Ag2SeS3 (Cc)

This crystal was built from Ag2TeS3 (Cc) by replacing Te by Se.

The geometry is from HSE06 (VASP, 450 eV cutoff) under symmetry constraints. Single-point runs followed with MS1 (VASP). Values from r2SCAN (VASP) and the machine-learned potential PET-MAD-S 1.6 follow a separate relaxation.

Computing times, on virtual CPUs of a shared AMD EPYC server
Method | k-points | One run
HSE06 (VASP) | 3×3×2 | 5 min on 16 CPUs
r2SCAN (VASP) | 5×5×4 | 3.5 min on 4 CPUs
MS1 (VASP) | 5×5×4 | 6.2 min on 2 CPUs
TPSS (VASP) | 5×5×4 | 9.2 min on 2 CPUs
DD-r2SCANH (VASP) | 3×3×2 | 2.7 min on 16 CPUs
PET-MAD-S 1.6 | n/a | under 1 s on 1 CPU
One run is the wall time to compute the 12-atom cell from scratch, at fixed geometry with those k-points, plus any analysis of its bands, orbitals and charges, which differs between methods. One run of DD-r2SCANH (VASP) leaves out the run for its permittivity. Semilocal runs correct the energies, forces and stresses of HSE06 (VASP) for a coarse k-mesh, and a single run's time leaves them out.

The formation energy's elemental references include the S8 molecule. MS1 is a meta-GGA “made simple”, with one fitted parameter. MS1 typically makes a semiconductor's gap 0.6 eV too narrow. The HSE06 k-mesh is coarse, which can put its gap about 0.05 eV off.

Property | Method and value
Band gap (eV) | HSE06 gives 2.58, r2SCAN gives 1.53, MS1 gives 1.82
Formation energy (eV/atom) | HSE06 gives −0.012, r2SCAN gives −0.022, PET-MAD-S 1.6 gives −0.053
Volume per atom (Å³) | HSE06 gives 23.23, r2SCAN gives 22.43, PET-MAD-S 1.6 gives 22.90
Bulk modulus (GPa) | PET-MAD-S 1.6 gives 31
Harmonic-mean electron mass (m_e) | MS1 gives 0.461
Harmonic-mean hole mass (m_e) | r2SCAN gives 1.12, MS1 gives 0.94

In HSE06 the gap is direct; the valence edge is mainly S p and Ag d.

At 0 K, PET-MAD-S 1.6 finds no imaginary vibration in a supercell of 48 atoms.

data_Ag2SeS3
_symmetry_space_group_name_H-M 'Cc'
_symmetry_Int_Tables_number 9
_cell_length_a 6.613
_cell_length_b 11.402
_cell_length_c 7.967
_cell_angle_alpha 90
_cell_angle_beta 111.88
_cell_angle_gamma 90
loop_
_atom_site_label
_atom_site_fract_x
_atom_site_fract_y
_atom_site_fract_z
S1 0.3618 0.4776 0.3783
S2 0.3203 0.2257 0.8237
S3 0.3961 0.1162 0.3607
Ag1 0.2402 0.2958 0.4963
Ag2 0.2825 0.0427 0.037
Se1 0.2548 0.6319 0.481

Ag has 4 S at 2.53 to 2.76 Å; Se has 3 S at 2.17 to 2.21 Å.